Relaxed structures: BeSnPAs

In BeSnPAs, one Be atom in 8 was replaced by B or Al. All runs used one cell of 32 atoms, in which the atoms and the lattice relaxed.

BeSnPAs (Cc), relaxed in r2SCAN+D3(BJ)-ATM:
{"group": "Cc", "cell": {"a": 7.761, "b": 7.762, "c": 6.726, "beta": 124.97}, "sites": [["As", "4a", 0.1456, 0.3478, 0.2503], ["Be", "4a", 0.4993, 0.3838, 0.5], ["P", "4a", 0.0926, 0.0997, 0.7497], ["Sn", "4a", 0.4872, 0.1289, 0]]}

B substituting for Be in BeSnPAs (Cc), 1 in 8, relaxed in r2SCAN:
32
Lattice="0 7.833 -0.0086 7.7363 -3.9103 -5.4326 -7.8103 -3.9103 -5.453" pbc="T T T"
P -1.759 0.772 -9.558
As 1.708 -6.624 -9.537
Sn -1.924 -4.94 -8.211
Be -2.048 -0.893 -8.21
Be 1.885 -4.874 -8.122
Sn 1.978 -0.956 -8.131
P 0.168 -4.685 -6.816
As -0.257 -1.206 -6.83
P -3.685 -0.759 -6.797
As -4.091 2.716 -6.805
P 4.075 -0.617 -6.698
As 3.685 2.593 -6.723
Be -0.038 -3.001 -5.458
Sn -3.823 -2.899 -5.459
Sn 3.959 -2.895 -5.494
Sn -7.659 1.021 -5.465
Be -3.922 0.915 -5.417
B 3.846 0.904 -5.432
Sn 0.015 1.015 -5.447
P 2.272 0.783 -4.182
As 5.551 1.181 -4.162
As 1.762 -2.706 -4.112
P -1.717 4.698 -4.097
P -5.561 0.78 -3.995
As -2.185 1.202 -3.987
Be 1.995 -0.91 -2.77
Sn 2.063 2.926 -2.779
Sn -1.851 -1.043 -2.69
Be -1.958 3.083 -2.671
P 0.29 -0.76 -1.391
As -0.134 2.715 -1.387
Be 0.012 0.905 -0.023

B substituting for Be in BeSnPAs (Cc), 1 in 8, relaxed in PBEsol:
32
Lattice="-0.0002 7.7878 -0.0086 7.6891 -3.8879 -5.4047 -7.76 -3.8875 -5.4215" pbc="T T T"
As 1.684 -6.567 -9.486
P -1.731 0.753 -9.508
Sn -1.909 -4.913 -8.169
Be -2.037 -0.891 -8.17
Be 1.879 -4.844 -8.074
Sn 1.966 -0.948 -8.087
P 0.181 -4.646 -6.778
As -0.273 -1.216 -6.792
P -3.646 -0.741 -6.758
As -4.08 2.683 -6.767
P 4.062 -0.606 -6.664
As 3.652 2.568 -6.691
Sn 3.936 -2.878 -5.465
Be -0.039 -2.988 -5.429
Sn -3.796 -2.883 -5.43
Be -3.898 0.906 -5.387
B 3.823 0.899 -5.401
Sn -7.601 1.012 -5.434
Sn 0.011 1.01 -5.416
P 2.265 0.769 -4.159
As 1.735 -2.671 -4.092
As 5.51 1.19 -4.141
P -1.692 4.656 -4.074
P -5.508 0.762 -3.964
As -2.19 1.213 -3.957
Be 1.985 -0.895 -2.76
Sn 2.053 2.912 -2.767
Sn -1.832 -1.039 -2.675
Be -1.952 3.071 -2.651
P 0.309 -0.744 -1.382
As -0.146 2.682 -1.381
Be 0.012 0.896 -0.025

B substituting for Be in BeSnPAs (Cc), 1 in 8, relaxed in r2SCAN+D3(BJ)-ATM:
32
Lattice="0.0002 7.8029 -0.0083 7.7061 -3.8953 -5.4063 -7.7796 -3.8956 -5.4259" pbc="T T T"
As 1.699 -6.596 -9.49
P -1.748 0.766 -9.513
Sn -1.916 -4.922 -8.171
Be -2.039 -0.892 -8.171
Be 1.879 -4.856 -8.081
Sn 1.971 -0.953 -8.092
P 0.169 -4.667 -6.781
As -0.258 -1.204 -6.796
P -3.668 -0.753 -6.764
As -4.078 2.702 -6.771
P 4.062 -0.616 -6.667
As 3.669 2.585 -6.691
Sn 3.943 -2.884 -5.467
Be -0.038 -2.99 -5.432
Sn -3.807 -2.888 -5.434
Be -3.906 0.912 -5.39
B 3.832 0.901 -5.405
Sn -7.627 1.017 -5.437
Sn 0.014 1.01 -5.419
P 2.261 0.779 -4.159
As 1.751 -2.693 -4.093
As 5.53 1.179 -4.14
P -1.708 4.677 -4.077
P -5.537 0.774 -3.974
As -2.178 1.201 -3.966
Be 1.987 -0.906 -2.757
Sn 2.054 2.916 -2.765
Sn -1.844 -1.04 -2.677
Be -1.951 3.07 -2.657
P 0.292 -0.755 -1.384
As -0.135 2.704 -1.379
Be 0.013 0.902 -0.023

Al substituting for Be in BeSnPAs (Cc), 1 in 8, relaxed in r2SCAN:
32
Lattice="0.0033 7.8833 0.005 7.8129 -3.942 -5.525 -7.891 -3.9485 -5.5458" pbc="T T T"
As 1.73 -6.678 -9.691
P -1.756 0.767 -9.671
As -2.065 -2.735 -9.591
Sn -1.917 -5.002 -8.268
Be 1.864 -4.848 -8.338
Sn 1.963 -1.037 -8.346
Be -2.004 -0.881 -8.259
P 4.137 -0.901 -6.999
As 3.717 2.855 -7.01
P 0.216 -4.714 -6.913
As -0.211 -1.214 -6.902
P -3.712 -0.781 -6.905
As -4.147 2.731 -6.906
Sn -7.757 0.997 -5.585
Sn 0.039 1.022 -5.569
Be -7.88 -3.036 -5.538
Be -0.039 -3.036 -5.532
Sn -3.859 -2.929 -5.542
Sn 3.99 -2.931 -5.476
Be -3.959 0.908 -5.54
Al 3.91 0.926 -5.529
P -5.669 0.767 -4.179
As -2.155 1.209 -4.177
P -1.732 4.711 -4.151
As 1.748 -2.733 -4.14
P 2.072 0.778 -4.057
Sn -1.827 -1.009 -2.82
Be -1.937 3.008 -2.806
Be 1.935 -0.947 -2.726
Sn 2.042 2.957 -2.723
P 0.242 -0.777 -1.363
As -0.191 2.72 -1.377

Al substituting for Be in BeSnPAs (Cc), 1 in 8, relaxed in PBEsol:
32
Lattice="0.0021 7.8362 0.004 7.7683 -3.9189 -5.5022 -7.8427 -3.923 -5.5197" pbc="T T T"
As 1.708 -6.622 -9.65
P -1.727 0.753 -9.629
As -2.05 -2.7 -9.535
Be 1.85 -4.812 -8.305
Sn 1.953 -1.031 -8.314
Sn -1.903 -4.973 -8.227
Be -1.989 -0.865 -8.22
P 4.128 -0.899 -6.981
As 3.68 2.837 -6.994
P 0.23 -4.672 -6.882
As -0.22 -1.221 -6.871
P -3.675 -0.763 -6.872
As -4.137 2.699 -6.873
Sn -7.709 0.992 -5.561
Be -7.833 -3.019 -5.512
Be -0.039 -3.021 -5.509
Sn -3.833 -2.911 -5.517
Be -3.936 0.9 -5.515
Al 3.887 0.917 -5.506
Sn 0.043 1.017 -5.546
Sn 3.969 -2.914 -5.447
P -5.621 0.752 -4.164
As -2.155 1.218 -4.164
As 1.721 -2.701 -4.123
P -1.707 4.672 -4.134
P 2.062 0.76 -4.027
Sn -1.811 -1 -2.81
Be -1.922 2.992 -2.797
Be 1.921 -0.944 -2.712
Sn 2.032 2.942 -2.709
P 0.253 -0.76 -1.354
As -0.205 2.688 -1.371

Al substituting for Be in BeSnPAs (Cc), 1 in 8, relaxed in r2SCAN+D3(BJ)-ATM:
32
Lattice="0.0057 7.8527 0.0068 7.7767 -3.9255 -5.4997 -7.8574 -3.9369 -5.521" pbc="T T T"
As 1.718 -6.651 -9.646
P -1.747 0.76 -9.626
As -2.056 -2.725 -9.544
Be 1.854 -4.83 -8.301
Sn 1.953 -1.036 -8.308
Sn -1.91 -4.985 -8.229
Be -1.995 -0.88 -8.22
P 4.12 -0.898 -6.967
As 3.698 2.844 -6.979
P 0.217 -4.693 -6.881
As -0.213 -1.213 -6.869
P -3.694 -0.779 -6.871
As -4.131 2.715 -6.873
Sn -7.722 0.989 -5.561
Be -7.846 -3.027 -5.512
Be -0.04 -3.025 -5.506
Sn -3.843 -2.921 -5.518
Be -3.941 0.902 -5.513
Al 3.893 0.922 -5.502
Sn 0.039 1.017 -5.544
Sn 3.971 -2.921 -5.45
P -5.642 0.759 -4.161
As -2.146 1.206 -4.158
As 1.737 -2.72 -4.12
P -1.722 4.688 -4.131
P 2.063 0.772 -4.036
Sn -1.818 -1.006 -2.808
Be -1.927 2.994 -2.793
Be 1.925 -0.945 -2.713
Sn 2.034 2.945 -2.709
P 0.243 -0.771 -1.355
As -0.193 2.706 -1.37
